Relaxed structures: Si7C

Hydrostatic pressure was applied to Si7C. The atoms and the lattice relaxed at each pressure.

Si7C (P-4m2), relaxed in rMS-RPBEl (VASP):
{"group": "P-4m2", "cell": {"a": 3.667, "c": 10.468}, "sites": [["C", "1c", 0.5, 0.5, 0.5], ["Si", "1b", 0.5, 0.5, 0], ["Si", "2e", 0, 0, 0.27], ["Si", "2g", 0, 0.5, 0.1353], ["Si", "2g", 0, 0.5, 0.5946]]}

Si7C (P-4m2), at 5 GPa, relaxed in r2SCAN (VASP):
{"group": "P-4m2", "cell": {"a": 3.598, "c": 10.292}, "sites": [["C", "1c", 0.5, 0.5, 0.5], ["Si", "1b", 0.5, 0.5, 0], ["Si", "2e", 0, 0, 0.2703], ["Si", "2g", 0, 0.5, 0.1355], ["Si", "2g", 0, 0.5, 0.5936]]}

Si7C (P-4m2), at 5 GPa, relaxed in PBEsol (VASP):
{"group": "P-4m2", "cell": {"a": 3.589, "c": 10.271}, "sites": [["C", "1c", 0.5, 0.5, 0.5], ["Si", "1b", 0.5, 0.5, 0], ["Si", "2e", 0, 0, 0.2715], ["Si", "2g", 0, 0.5, 0.1362], ["Si", "2g", 0, 0.5, 0.5915]]}

Si7C (P-4m2), at 5 GPa, relaxed in rMS-RPBEl (VASP):
{"group": "P-4m2", "cell": {"a": 3.614, "c": 10.327}, "sites": [["C", "1c", 0.5, 0.5, 0.5], ["Si", "1b", 0.5, 0.5, 0], ["Si", "2e", 0, 0, 0.2706], ["Si", "2g", 0, 0.5, 0.1357], ["Si", "2g", 0, 0.5, 0.5932]]}

Si7C (P-4m2), at 5 GPa, relaxed in HSE06 (VASP):
{"group": "P-4m2", "cell": {"a": 3.589, "c": 10.283}, "sites": [["C", "1c", 0.5, 0.5, 0.5], ["Si", "1b", 0.5, 0.5, 0], ["Si", "2e", 0, 0, 0.2705], ["Si", "2g", 0, 0.5, 0.1356], ["Si", "2g", 0, 0.5, 0.5932]]}

Si7C (P-4m2), at 10 GPa, relaxed in r2SCAN (VASP):
{"group": "P-4m2", "cell": {"a": 3.554, "c": 10.177}, "sites": [["C", "1c", 0.5, 0.5, 0.5], ["Si", "1b", 0.5, 0.5, 0], ["Si", "2e", 0, 0, 0.2708], ["Si", "2g", 0, 0.5, 0.1358], ["Si", "2g", 0, 0.5, 0.5925]]}

Si7C (P-4m2), at 10 GPa, relaxed in PBEsol (VASP):
{"group": "P-4m2", "cell": {"a": 3.544, "c": 10.155}, "sites": [["C", "1c", 0.5, 0.5, 0.5], ["Si", "1b", 0.5, 0.5, 0], ["Si", "2e", 0, 0, 0.272], ["Si", "2g", 0, 0.5, 0.1365], ["Si", "2g", 0, 0.5, 0.5903]]}

Si7C (P-4m2), at 10 GPa, relaxed in rMS-RPBEl (VASP):
{"group": "P-4m2", "cell": {"a": 3.569, "c": 10.206}, "sites": [["C", "1c", 0.5, 0.5, 0.5], ["Si", "1b", 0.5, 0.5, 0], ["Si", "2e", 0, 0, 0.2712], ["Si", "2g", 0, 0.5, 0.136], ["Si", "2g", 0, 0.5, 0.5919]]}

Si7C (P-4m2), at 10 GPa, relaxed in HSE06 (VASP):
{"group": "P-4m2", "cell": {"a": 3.547, "c": 10.169}, "sites": [["C", "1c", 0.5, 0.5, 0.5], ["Si", "1b", 0.5, 0.5, 0], ["Si", "2e", 0, 0, 0.2711], ["Si", "2g", 0, 0.5, 0.1359], ["Si", "2g", 0, 0.5, 0.5921]]}

Si7C (P-4m2), at 15 GPa, relaxed in r2SCAN (VASP):
{"group": "P-4m2", "cell": {"a": 3.516, "c": 10.077}, "sites": [["C", "1c", 0.5, 0.5, 0.5], ["Si", "1b", 0.5, 0.5, 0], ["Si", "2e", 0, 0, 0.2712], ["Si", "2g", 0, 0.5, 0.136], ["Si", "2g", 0, 0.5, 0.5915]]}

Si7C (P-4m2), at 15 GPa, relaxed in PBEsol (VASP):
{"group": "P-4m2", "cell": {"a": 3.505, "c": 10.054}, "sites": [["C", "1c", 0.5, 0.5, 0.5], ["Si", "1b", 0.5, 0.5, 0], ["Si", "2e", 0, 0, 0.2725], ["Si", "2g", 0, 0.5, 0.1367], ["Si", "2g", 0, 0.5, 0.5892]]}

Si7C (P-4m2), at 15 GPa, relaxed in rMS-RPBEl (VASP):
{"group": "P-4m2", "cell": {"a": 3.53, "c": 10.101}, "sites": [["C", "1c", 0.5, 0.5, 0.5], ["Si", "1b", 0.5, 0.5, 0], ["Si", "2e", 0, 0, 0.2717], ["Si", "2g", 0, 0.5, 0.1363], ["Si", "2g", 0, 0.5, 0.5908]]}

Si7C (P-4m2), at 15 GPa, relaxed in HSE06 (VASP):
{"group": "P-4m2", "cell": {"a": 3.509, "c": 10.069}, "sites": [["C", "1c", 0.5, 0.5, 0.5], ["Si", "1b", 0.5, 0.5, 0], ["Si", "2e", 0, 0, 0.2715], ["Si", "2g", 0, 0.5, 0.1361], ["Si", "2g", 0, 0.5, 0.5911]]}
